Relaxed structures: Zr2AlSi2

Films of Zr2AlSi2 with (010) faces were cut to different thicknesses. Each has the bulk's composition, and bare surfaces. Indices refer to the conventional cell of the ordered crystal (C2/c). The in-plane lattice was held at the bulk's, and all atoms relaxed.

Zr2AlSi2 (C2/c), relaxed in PBEsol:
{"group": "C2/c", "cell": {"a": 9.227, "b": 5.208, "c": 7.207, "beta": 105.37}, "sites": [["Al", "4e", 0, 0.3078, 0.75], ["Si", "8f", 0.1371, 0.3654, 0.4966], ["Zr", "8f", 0.15, 0.1359, 0.1463]]}

The (010) surface of Zr2AlSi2 (C2/c), 5.2 Å film, relaxed in r2SCAN:
20
Lattice="7.2488 0.013 0 -2.4451 8.9526 0 0 0 16.8077" pbc="T T F"
Si 2.702 3.303 6.45
Si -1.524 5.66 6.45
Zr 0.755 1.373 6.671
Zr 0.424 7.59 6.671
Al 0.589 4.481 6.765
Al 5.436 0.012 7.334
Si 3.239 1.278 7.589
Zr 5.322 3.151 7.646
Zr 3.105 5.825 7.646
Si -2.061 7.685 7.589
Si 6.864 1.284 9.219
Zr 1.697 3.144 9.162
Zr -0.519 5.818 9.162
Si 1.563 7.692 9.219
Al 1.812 0.005 9.474
Al 4.214 4.488 10.043
Zr 4.379 1.379 10.137
Zr 4.048 7.597 10.137
Si 6.327 3.309 10.358
Si 2.1 5.666 10.358

The (010) surface of Zr2AlSi2 (C2/c), 5.2 Å film, relaxed in PBEsol:
20
Lattice="7.2077 0.0006 0 -2.4465 8.8961 0 0 0 16.8077" pbc="T T F"
Si 2.702 3.283 6.467
Si 5.662 5.617 6.467
Zr 0.756 1.36 6.677
Zr 0.4 7.54 6.677
Al 0.578 4.45 6.771
Al 5.405 0.002 7.292
Si 3.213 1.255 7.624
Si -2.057 7.645 7.623
Zr 5.291 3.116 7.658
Zr 3.073 5.784 7.658
Zr 1.687 3.116 9.15
Zr -0.531 5.784 9.15
Si 6.817 1.255 9.184
Si 1.547 7.646 9.184
Al 1.801 0.002 9.516
Al 4.182 4.45 10.036
Zr 4.36 1.361 10.131
Zr 4.004 7.54 10.131
Si -0.901 3.283 10.341
Si 2.058 5.617 10.341

The (010) surface of Zr2AlSi2 (C2/c), 7.8 Å film, relaxed in r2SCAN:
30
Lattice="7.2488 0.013 0 -2.4451 8.9526 0 0 0 19.4119" pbc="T T F"
Si 2.725 3.299 6.407
Si -1.548 5.666 6.407
Zr 0.753 1.384 6.64
Zr 0.425 7.581 6.64
Al 0.589 4.482 6.715
Al 5.436 0.013 7.27
Si 3.258 1.274 7.581
Si -2.08 7.69 7.581
Zr 5.332 3.165 7.674
Zr 3.094 5.813 7.674
Si 6.874 1.239 9.119
Zr 1.698 3.121 9.131
Zr -0.52 5.844 9.131
Si 1.552 7.738 9.119
Al 1.811 0.006 9.36
Al 4.213 4.489 10.052
Zr 4.327 1.374 10.281
Si -0.85 3.255 10.293
Si 2.027 5.709 10.293
Zr 4.1 7.603 10.281
Zr 0.693 1.33 11.738
Zr 0.485 7.635 11.738
Si 2.767 3.221 11.831
Si 5.66 5.757 11.831
Al 0.589 4.482 12.142
Al 5.436 0.013 12.697
Zr 5.272 3.111 12.772
Zr 3.155 5.867 12.772
Si 3.299 1.196 13.005
Si -2.122 7.768 13.005

The (010) surface of Zr2AlSi2 (C2/c), 7.8 Å film, relaxed in PBEsol:
30
Lattice="7.2077 0.0006 0 -2.4465 8.8961 0 0 0 19.4119" pbc="T T F"
Si 2.726 3.281 6.433
Si 5.637 5.621 6.433
Zr 0.754 1.371 6.658
Al 0.578 4.451 6.726
Zr 0.402 7.531 6.658
Al 5.405 0.003 7.226
Si 3.238 1.256 7.617
Si -2.082 7.646 7.616
Zr 5.304 3.128 7.69
Zr 3.06 5.774 7.69
Si 6.822 1.209 9.117
Zr 1.681 3.093 9.128
Zr -0.525 5.809 9.128
Si 1.541 7.693 9.117
Al 1.801 0.003 9.388
Al 4.182 4.451 10.024
Zr 4.302 1.361 10.284
Si -0.84 3.245 10.295
Si 1.995 5.657 10.295
Zr 4.061 7.541 10.284
Zr 0.679 1.326 11.722
Zr 0.476 7.576 11.722
Si 2.745 3.198 11.795
Si 5.618 5.704 11.795
Al 0.578 4.451 12.186
Al 5.405 0.003 12.686
Zr 5.229 3.083 12.753
Zr 3.135 5.819 12.753
Si 3.256 1.173 12.979
Si -2.101 7.729 12.979

The (010) surface of Zr2AlSi2 (C2/c), 10.4 Å film, relaxed in r2SCAN:
40
Lattice="7.2488 0.013 0 -2.4451 8.9526 0 0 0 22.016" pbc="T T F"
Si 2.73 3.303 6.411
Si 5.696 5.677 6.411
Zr 0.74 1.392 6.633
Zr 0.437 7.575 6.633
Al 0.589 4.483 6.679
Al 5.436 0.013 7.207
Si 3.264 1.278 7.555
Si -2.087 7.688 7.555
Zr 5.348 3.154 7.682
Zr 3.078 5.825 7.682
Si 6.862 1.232 9.103
Zr 1.68 3.118 9.13
Zr -0.503 5.848 9.13
Si 1.564 7.747 9.103
Al 1.811 0.007 9.303
Al 4.213 4.49 10.001
Zr 4.315 1.359 10.299
Si -0.872 3.246 10.299
Si 2.049 5.721 10.299
Zr 4.111 7.621 10.299
Zr 0.69 1.352 11.717
Si 2.752 3.252 11.717
Si 5.674 5.727 11.717
Zr 0.487 7.614 11.717
Al 0.589 4.483 12.015
Al 5.436 0.013 12.713
Si 3.237 1.226 12.913
Zr 5.305 3.125 12.886
Zr 3.121 5.855 12.886
Si -2.06 7.741 12.913
Zr 1.724 3.148 14.334
Zr -0.547 5.819 14.334
Si 6.889 1.285 14.461
Si 1.537 7.695 14.461
Al 1.811 0.007 14.809
Al 4.213 4.49 15.337
Zr 4.365 1.398 15.383
Zr 4.061 7.581 15.383
Si -0.895 3.296 15.605
Si 2.072 5.67 15.605

The (010) surface of Zr2AlSi2 (C2/c), 10.4 Å film, relaxed in PBEsol:
40
Lattice="7.2077 0.0006 0 -2.4465 8.8961 0 0 0 22.016" pbc="T T F"
Si 2.73 3.286 6.446
Si 5.633 5.618 6.446
Zr 0.741 1.379 6.66
Al 0.578 4.452 6.701
Zr 0.414 7.524 6.66
Al 5.405 0.004 7.154
Si 3.244 1.259 7.597
Si -2.089 7.645 7.597
Zr 5.319 3.118 7.705
Zr 3.044 5.786 7.705
Si 6.809 1.198 9.106
Zr 1.664 3.092 9.139
Zr -0.509 5.812 9.139
Si 1.554 7.707 9.106
Al 1.801 0.004 9.342
Al 4.181 4.452 9.979
Zr 4.287 1.348 10.305
Si -0.865 3.227 10.304
Si 2.02 5.677 10.304
Zr 4.076 7.557 10.305
Zr 0.683 1.347 11.711
Si 2.739 3.227 11.712
Si 5.624 5.677 11.712
Zr 0.472 7.557 11.711
Al 0.578 4.452 12.037
Al 5.405 0.004 12.674
Si 3.205 1.197 12.91
Zr 5.268 3.092 12.877
Zr 3.095 5.812 12.877
Si -2.05 7.707 12.91
Zr 1.715 3.118 14.311
Zr -0.56 5.786 14.311
Si 6.848 1.259 14.419
Si 1.515 7.645 14.419
Al 1.801 0.004 14.863
Al 4.181 4.452 15.315
Zr 4.345 1.38 15.356
Zr 4.018 7.525 15.356
Si -0.874 3.286 15.57
Si 2.029 5.618 15.57
